Relaxed structures: Ba2AlAs

The outermost plane of Al on both faces of a (010) film of Ba2AlAs was replaced by Ga, In or Sn. The film has 12 atoms in its cell. They relaxed, at the in-plane lattice that an earlier step gave it.

A (010) film of Ba2AlAs, about 8 Å thick (on the ordered crystal's own axes), relaxed in PBE (GPAW):
12
Lattice="12.3851 0 0 0 4.3406 0 0 0 18.097" pbc="T T F"
Ba 8.154 2.17 6.458
Al 0.63 0 6.647
Ba 4.434 0 6.625
As 11.566 2.17 6.692
Al 7.03 0 9.048
Ba 10.511 0 9.048
Ba 1.78 2.17 9.048
As 5.421 2.17 9.048
As 11.566 2.17 11.405
Al 0.63 0 11.45
Ba 4.434 0 11.472
Ba 8.154 2.17 11.639

A (010) film of Ba2AlAs, about 8 Å thick (on the ordered crystal's own axes), with Ga for the outermost Al, relaxed in PBE (GPAW):
12
Lattice="12.3851 0 0 0 4.3406 0 0 0 18.1795" pbc="T T F"
Ba 8.166 2.17 6.493
Ga 0.685 0 6.743
Ba 4.418 0 6.682
As 11.546 2.17 6.752
Al 7.017 0 9.09
Ba 10.513 0 9.09
Ba 1.738 2.17 9.09
As 5.413 2.17 9.09
Ga 0.685 0 11.437
As 11.546 2.17 11.428
Ba 4.418 0 11.497
Ba 8.166 2.17 11.686

A (010) film of Ba2AlAs, about 8 Å thick (on the ordered crystal's own axes), with In for the outermost Al, relaxed in PBE (GPAW):
12
Lattice="12.3851 0 0 0 4.3406 0 0 0 18.1795" pbc="T T F"
In 0.744 0 6.316
Ba 8.141 2.17 6.486
Ba 4.47 0 6.669
As 11.463 2.17 6.788
Al 7.04 0 9.09
Ba 10.541 0 9.09
Ba 1.686 2.17 9.09
As 5.408 2.17 9.09
As 11.463 2.17 11.391
Ba 4.47 0 11.51
Ba 8.141 2.17 11.693
In 0.744 0 11.864

A (010) film of Ba2AlAs, about 8 Å thick (on the ordered crystal's own axes), with Sn for the outermost Al, relaxed in PBE (GPAW):
12
Lattice="12.3851 0 0 0 4.3406 0 0 0 18.1795" pbc="T T F"
Sn 0.723 0 6.141
Ba 4.407 0 6.612
Ba 8.089 2.17 6.553
As 11.519 2.17 6.774
Al 7.004 0 9.09
Ba 10.692 0 9.09
Ba 1.731 2.17 9.09
As 5.407 2.17 9.09
As 11.519 2.17 11.405
Ba 4.407 0 11.568
Ba 8.089 2.17 11.627
Sn 0.723 0 12.039
